Relaxed structures: Sr2Pt5Cd5

In Sr2Pt5Cd5, every Pt atom was replaced by Co, Ni, Cu or Ag. Each began in the structure of Sr2Pt5Cd5, and the atoms and the lattice relaxed within its symmetry.

Sr2Co5Cd5 (P-6m2), held on the lattice of Sr2Pt5Cd5, spin-polarized, relaxed in PBE (Quantum ESPRESSO):
{"group": "P-6m2", "cell": {"a": 5.692, "c": 9.244}, "sites": [["Cd", "2i", "2/3", "1/3", 0.2285], ["Cd", "3k", 0.0066, 0.5033, 0.5], ["Co", "2h", "1/3", "2/3", 0.1847], ["Co", "3j", 0.0128, 0.5064, 0], ["Sr", "2g", 0, 0, 0.2105]]}
